Relaxed structures: CaScMg4Cu4

In CaScMg4Cu4, every Sc atom was replaced by Sr, Cd, La or Eu. Each began in the structure of CaScMg4Cu4, and the atoms and the lattice relaxed within its symmetry.

SrCaMg4Cu4 (P-1), relaxed in HSE06:
{"group": "P-1", "cell": {"a": 5.746, "b": 6.711, "c": 6.721, "alpha": 103.06, "beta": 92.23, "gamma": 114.16}, "sites": [["Ca", "1g", 0, 0.5, 0.5], ["Cu", "2i", 0.4531, 0.917, 0.806], ["Cu", "2i", 0.4655, 0.4264, 0.3096], ["Mg", "2i", 0.3097, 0.6174, 0.041], ["Mg", "2i", 0.3124, 0.1163, 0.5371], ["Sr", "1a", 0, 0, 0]]}

SrCaMg4Cu4 (P-1), relaxed in HSE12s:
{"group": "P-1", "cell": {"a": 5.771, "b": 6.735, "c": 6.743, "alpha": 102.88, "beta": 92.18, "gamma": 114.37}, "sites": [["Ca", "1g", 0, 0.5, 0.5], ["Cu", "2i", 0.4531, 0.9175, 0.8054], ["Cu", "2i", 0.4657, 0.427, 0.3089], ["Mg", "2i", 0.3088, 0.6172, 0.0408], ["Mg", "2i", 0.3116, 0.1161, 0.5369], ["Sr", "1a", 0, 0, 0]]}

CaCdMg4Cu4 (P-1), relaxed in HSE06:
{"group": "P-1", "cell": {"a": 5.956, "b": 6.23, "c": 6.423, "alpha": 63.7, "beta": 69.0, "gamma": 73.26}, "sites": [["Ca", "1b", 0, 0, 0.5], ["Cd", "1a", 0, 0, 0], ["Cu", "2i", 0.4161, 0.8098, 0.1527], ["Cu", "2i", 0.4651, 0.9067, 0.7207], ["Mg", "2i", 0.243, 0.503, 0.0202], ["Mg", "2i", 0.2846, 0.3896, 0.5402]]}

CaCdMg4Cu4 (P-1), relaxed in HSE12s:
{"group": "P-1", "cell": {"a": 5.974, "b": 6.274, "c": 6.456, "alpha": 63.49, "beta": 68.77, "gamma": 73.01}, "sites": [["Ca", "1b", 0, 0, 0.5], ["Cd", "1a", 0, 0, 0], ["Cu", "2i", 0.4175, 0.8089, 0.153], ["Cu", "2i", 0.4645, 0.9054, 0.7211], ["Mg", "2i", 0.2419, 0.5038, 0.0207], ["Mg", "2i", 0.2835, 0.3896, 0.5409]]}

CaLaMg4Cu4 (P-1), relaxed in HSE06:
{"group": "P-1", "cell": {"a": 5.606, "b": 6.702, "c": 6.715, "alpha": 103.62, "beta": 114.39, "gamma": 92.44}, "sites": [["Ca", "1g", 0, 0.5, 0.5], ["Cu", "2i", 0.4508, 0.8047, 0.9208], ["Cu", "2i", 0.4522, 0.3063, 0.4187], ["La", "1a", 0, 0, 0], ["Mg", "2i", 0.3052, 0.0374, 0.6129], ["Mg", "2i", 0.3081, 0.5402, 0.1175]]}

CaLaMg4Cu4 (P-1), relaxed in HSE12s:
{"group": "P-1", "cell": {"a": 5.635, "b": 6.717, "c": 6.735, "alpha": 103.36, "beta": 114.57, "gamma": 92.31}, "sites": [["Ca", "1g", 0, 0.5, 0.5], ["Cu", "2i", 0.451, 0.804, 0.9209], ["Cu", "2i", 0.4535, 0.306, 0.4201], ["La", "1a", 0, 0, 0], ["Mg", "2i", 0.3048, 0.0377, 0.6131], ["Mg", "2i", 0.3067, 0.5397, 0.1167]]}

CaEuMg4Cu4 (P-1), spin-polarized, relaxed in HSE06:
{"group": "P-1", "cell": {"a": 5.704, "b": 6.701, "c": 6.707, "alpha": 103.25, "beta": 92.08, "gamma": 114.45}, "sites": [["Ca", "1g", 0, 0.5, 0.5], ["Cu", "2i", 0.453, 0.918, 0.8062], ["Cu", "2i", 0.4619, 0.4245, 0.3085], ["Eu", "1a", 0, 0, 0], ["Mg", "2i", 0.308, 0.6159, 0.0404], ["Mg", "2i", 0.3105, 0.1159, 0.5379]]}

CaEuMg4Cu4 (P-1), spin-polarized, relaxed in HSE12s:
{"group": "P-1", "cell": {"a": 5.739, "b": 6.73, "c": 6.738, "alpha": 103.01, "beta": 91.98, "gamma": 114.65}, "sites": [["Ca", "1g", 0, 0.5, 0.5], ["Cu", "2i", 0.453, 0.9182, 0.8055], ["Cu", "2i", 0.4636, 0.426, 0.3083], ["Eu", "1a", 0, 0, 0], ["Mg", "2i", 0.3078, 0.6162, 0.0405], ["Mg", "2i", 0.3103, 0.1156, 0.5373]]}

CaLaMg4Cu4 (P-1), held on the lattice of CaScMg4Cu4, relaxed in PBEsol:
{"group": "P-1", "cell": {"a": 5.308, "b": 6.492, "c": 6.496, "alpha": 105.91, "beta": 113.1, "gamma": 92.8}, "sites": [["Ca", "1g", 0, 0.5, 0.5], ["Cu", "2i", 0.4456, 0.8026, 0.9198], ["Cu", "2i", 0.4475, 0.3053, 0.4186], ["La", "1a", 0, 0, 0], ["Mg", "2i", 0.3023, 0.0365, 0.6126], ["Mg", "2i", 0.3046, 0.539, 0.1168]]}

CaLaMg4Cu4 (P-1), held on the lattice of CaScMg4Cu4, relaxed in HSE06:
{"group": "P-1", "cell": {"a": 5.387, "b": 6.594, "c": 6.596, "alpha": 105.41, "beta": 113.83, "gamma": 92.21}, "sites": [["Ca", "1g", 0, 0.5, 0.5], ["Cu", "2i", 0.4481, 0.8016, 0.9214], ["Cu", "2i", 0.451, 0.3045, 0.4213], ["La", "1a", 0, 0, 0], ["Mg", "2i", 0.3024, 0.0377, 0.6128], ["Mg", "2i", 0.3046, 0.5396, 0.1162]]}

CaLaMg4Cu4 (P-1), held on the lattice of CaScMg4Cu4, relaxed in HSE12s:
{"group": "P-1", "cell": {"a": 5.442, "b": 6.599, "c": 6.601, "alpha": 73.22, "beta": 65.71, "gamma": 88.48}, "sites": [["Ca", "1h", 0.5, 0.5, 0.5], ["Cu", "2i", 0.0303, 0.6954, 0.4232], ["Cu", "2i", 0.4722, 0.8013, 0.0787], ["La", "1a", 0, 0, 0], ["Mg", "2i", 0.1885, 0.4606, 0.114], ["Mg", "2i", 0.3108, 0.0389, 0.388]]}
